Relaxed structures: MgCdSSe

In MgCdSSe, one Mg atom in 9 was replaced by Al, Cu or Sb. All runs used one cell of 36 atoms, in which the atoms and the lattice relaxed.

Al substituting for Mg in MgCdSSe (P3m1), 1 in 9, relaxed in PBEsol (VASP):
{"group": "R3m", "cell": {"a": 12.534, "c": 20.274}, "sites": [["Al", "3a", 0, 0, 0.8285], ["Cd", "9b", 0.2197, 0.1098, 0.0033], ["Cd", "9b", 0.2214, 0.4428, 0.3371], ["Cd", "9b", 0.2221, 0.4442, 0.0037], ["Mg", "3a", 0, 0, 0.1652], ["Mg", "3a", 0, 0, 0.496], ["Mg", "18c", 0.0016, 0.3345, 0.8294], ["S", "3a", 0, 0, 0.0447], ["S", "3a", 0, 0, 0.3759], ["S", "3a", 0, 0, 0.7159], ["S", "18c", 0.001, 0.3341, 0.7092], ["Se", "9b", 0.2101, 0.105, 0.8699], ["Se", "9b", 0.2216, 0.1108, 0.5395], ["Se", "9b", 0.2219, 0.4437, 0.8732]]}

Cu substituting for Mg in MgCdSSe (P3m1), 1 in 9, spin-polarized, relaxed in PBEsol (VASP):
{"group": "R3m", "cell": {"a": 12.44, "c": 20.236}, "sites": [["Cd", "9b", 0.2195, 0.1098, 0.6698], ["Cd", "9b", 0.2204, 0.1102, 0.0006], ["Cd", "9b", 0.2219, 0.4439, 0.0035], ["Cu", "3a", 0, 0, 0.8266], ["Mg", "3a", 0, 0, 0.1645], ["Mg", "3a", 0, 0, 0.4974], ["Mg", "18c", 0.0003, 0.3301, 0.8305], ["S", "3a", 0, 0, 0.0442], ["S", "3a", 0, 0, 0.3769], ["S", "3a", 0, 0, 0.7148], ["S", "18c", 0.0002, 0.3346, 0.3763], ["Se", "9b", 0.2081, 0.104, 0.8708], ["Se", "9b", 0.2218, 0.4436, 0.206], ["Se", "9b", 0.2221, 0.4442, 0.8736]]}

Sb substituting for Mg in MgCdSSe (P3m1), 1 in 9, spin-polarized, relaxed in PBEsol (VASP):
{"group": "R3m", "cell": {"a": 12.547, "c": 20.532}, "sites": [["Cd", "9b", 0.2179, 0.4358, 0.3299], ["Cd", "9b", 0.2217, 0.4434, 0.6756], ["Cd", "9b", 0.2221, 0.4441, 0.0043], ["Mg", "3a", 0, 0, 0.1667], ["Mg", "3a", 0, 0, 0.4969], ["Mg", "18c", 0.0007, 0.3353, 0.4972], ["S", "3a", 0, 0, 0.047], ["S", "3a", 0, 0, 0.3768], ["S", "3a", 0, 0, 0.6867], ["S", "18c", 0.0025, 0.3336, 0.3778], ["Sb", "3a", 0, 0, 0.8155], ["Se", "9b", 0.2182, 0.4364, 0.5463], ["Se", "9b", 0.221, 0.442, 0.2021], ["Se", "9b", 0.2218, 0.4435, 0.8746]]}
